Relaxed structures: NbSiC2

Films of NbSiC2 with (10-10) faces were cut to different thicknesses. Each has the bulk's composition, and bare surfaces. Indices refer to the conventional cell of the ordered crystal (P63mc). The in-plane lattice was held at the bulk's, and all atoms relaxed.

The (10-10) surface of NbSiC2 (P63mc), 5.5 Å film, relaxed in PBEsol (Quantum ESPRESSO):
16
Lattice="3.2009 0 0 0 10.963 0 0 0 17.6213" pbc="T T F"
C 1.6 5.362 6.804
C 0 2.44 7.343
Si 0 6.177 7.307
Nb 1.6 9.297 7.257
C 0 8.078 7.36
Si 0 0.613 7.488
Nb 1.6 3.608 7.821
C 1.6 0.033 8.478
C 0 5.514 9.143
Nb 0 9.09 9.8
Si 1.6 6.094 10.133
Si 1.6 0.696 10.315
C 1.6 2.596 10.262
C 1.6 7.922 10.279
Nb 0 3.816 10.365
C 0 10.843 10.818

The (10-10) surface of NbSiC2 (P63mc), 8.3 Å film, relaxed in PBEsol (Quantum ESPRESSO):
24
Lattice="3.2009 0 0 0 10.963 0 0 0 20.3941" pbc="T T F"
C 0 2.192 6.908
Si 0 0.383 7.113
Nb 1.6 9.123 7.167
C 1.6 5.268 7.369
Nb 1.6 3.251 7.544
C 0 8.02 7.747
Si 0 6.046 7.931
C 1.6 10.834 8.295
C 1.6 2.938 9.658
Si 1.6 1.036 9.811
C 0 5.93 9.822
Nb 0 9.353 9.753
C 0 0.449 10.572
Nb 0 3.872 10.642
Si 1.6 6.518 10.583
C 1.6 8.419 10.736
C 1.6 5.353 12.099
Si 0 0.565 12.463
C 0 2.539 12.647
Nb 1.6 8.733 12.85
C 1.6 10.749 13.025
Nb 1.6 3.641 13.227
Si 0 5.864 13.281
C 0 7.674 13.486

The (10-10) surface of NbSiC2 (P63mc), 11.1 Å film, relaxed in PBEsol (Quantum ESPRESSO):
32
Lattice="3.2009 0 0 0 10.963 0 0 0 23.1669" pbc="T T F"
C 0 2.599 6.307
Si 0 0.916 6.895
Nb 1.6 3.336 7.315
C 1.6 0.159 7.435
Nb 1.6 8.984 7.618
C 1.6 5.23 7.955
C 0 7.875 8.064
Si 0 6.057 8.472
Si 1.6 0.595 9.349
C 1.6 2.504 9.273
Nb 0 3.619 10.034
Nb 0 8.86 10.061
C 0 0.075 10.199
C 0 5.839 10.36
Si 1.6 6.312 11.246
C 1.6 8.256 11.295
Si 0 0.831 11.921
C 0 2.775 11.872
C 1.6 0.357 12.807
C 1.6 5.556 12.968
Nb 1.6 3.378 13.106
Nb 1.6 9.101 13.133
Si 0 6.077 13.818
C 0 7.986 13.894
Si 1.6 0.575 14.695
C 1.6 2.393 15.103
C 0 10.711 15.212
Nb 0 3.503 15.549
C 0 5.64 15.732
Nb 0 8.817 15.852
Si 1.6 6.398 16.272
C 1.6 8.08 16.859

The (10-10) surface of NbSiC2 (P63mc), 13.9 Å film, relaxed in PBEsol (Quantum ESPRESSO):
40
Lattice="3.2009 0 0 0 10.963 0 0 0 25.9397" pbc="T T F"
C 0 2.186 6.58
Si 0 0.358 6.904
Nb 1.6 9.017 7.307
Nb 1.6 3.151 7.358
C 1.6 5.151 7.841
C 0 7.916 7.908
C 1.6 10.95 7.952
Si 0 6.043 8.313
C 1.6 2.573 9.412
Si 1.6 0.732 9.634
Nb 0 3.706 10.041
Nb 0 8.957 9.975
C 0 5.928 10.221
C 0 0.106 10.459
Si 1.6 6.382 11.084
C 1.6 8.319 11.084
C 0 2.782 11.959
Si 0 0.82 12.178
Nb 1.6 3.627 12.934
C 1.6 5.796 12.859
Nb 1.6 9.108 13.006
C 1.6 0.315 13.08
Si 0 6.302 13.761
C 0 8.263 13.981
Si 1.6 0.9 14.856
C 1.6 2.837 14.856
C 0 5.588 15.48
C 0 0.447 15.719
Nb 0 9.188 15.898
Nb 0 3.476 15.965
Si 1.6 6.213 16.306
C 1.6 8.054 16.527
Si 0 0.562 17.626
C 0 2.435 18.032
C 1.6 5.469 17.987
C 1.6 10.633 18.098
Nb 1.6 3.536 18.632
Nb 1.6 8.632 18.582
Si 0 5.839 19.035
C 0 7.668 19.36
